GaMg2Ge (R3m)

This crystal was built from GaAl2Ge (R3m) by replacing Al by Mg.

How was it computed?
Structure relaxed by r2SCAN in our DFT code. Relaxed separately: PBEsol (our DFT code).

Computing times, on virtual CPUs of a shared AMD EPYC server
Method | k-points | One run
r2SCAN (our DFT code) | 11×11×11 | 69 s on 1 CPU
PBEsol (our DFT code) | 11×11×11 | 41 s on 1 CPU
TM (VASP) | 11×11×11 | not given
r2SCAN+SOC (our DFT code) | 11×11×11 | 1.9 min on 2 CPUs
HISS (our DFT code) | 9×9×9 | 48 s on 6 CPUs
HSE06 (our DFT code) | 9×9×9 | 49 s on 6 CPUs
One run is the wall time to compute the 4-atom cell from scratch, at fixed geometry with those k-points, plus any analysis of its bands, orbitals and charges, which differs between methods.

The cell's proportions changed by 23% as it relaxed. A machine-learned potential finds that this structure, once disturbed, distorts and gains at least 140 meV per atom. The plasma energy is the unscreened one, from the bands' slopes on the Fermi surface, which was sampled on a fine grid of its own, and not on the k-mesh. It is not the plasmon's energy, which is shifted by transitions between bands. Among metals that have been measured, Drude fits to optical data mostly come within 10% of such values for simple and noble metals. They are up to about 40% lower for transition metals and their compounds, and lower still for strongly correlated ones. The mean over directions is a root mean square, and can be far from the value in any one direction: here the values in the basal plane and along c differ by a factor of up to 1.8. The product ρλ of resistivity and mean free path follows from the Fermi surface alone, which was sampled on a fine grid of its own, and not on the k-mesh. It assumes one mean free path λ for all electrons, and gives neither ρ nor λ by itself. The smaller it is, the less resistivity a thin film's or wire's surfaces add. As a guide to real films it is rough: among metals that have been measured, fits to resistivity against thickness match it for some, and are larger for most, at times tenfold. The mean over directions is a harmonic one, and can be far from the value in any one direction: here the values in the basal plane and along c differ by a factor of up to 3.0.

What does the calculation predict?
Property | r2SCAN | PBEsol
Formation energy (eV/atom) | 0.038 | 0.018
Volume per atom (Å³) | 21.26 | 20.98
Drude plasma energy (mean over directions), in eV | 6.07 | 6.02
Resistivity times mean free path, ρλ (mean over directions), in 10⁻¹⁶ Ω m² | 12.97 | 12.45

It has no band gap in r2SCAN, and the states at the Fermi level are mainly Ge p and Ga p. It has none in HISS or HSE06 either.

What is known of its stability?
At 0 K, PBEsol finds no imaginary vibration at the zone centre, though the machine-learned potential PET-OMat-S finds it unstable, with imaginary vibration in a supercell of 32 atoms (down to 60i cm⁻¹). In r2SCAN it is unstable against its elements.

Where are the atoms?
Trigonal, R3m (No. 160, hexagonal axes), with a = 4.430 Å, c = 15.012 Å
Mg 3a (0, 0, 0.5946), 3a (0, 0, 0.4001)
Ga 3a (0, 0, 0.9997)
Ge 3a (0, 0, 0.1721)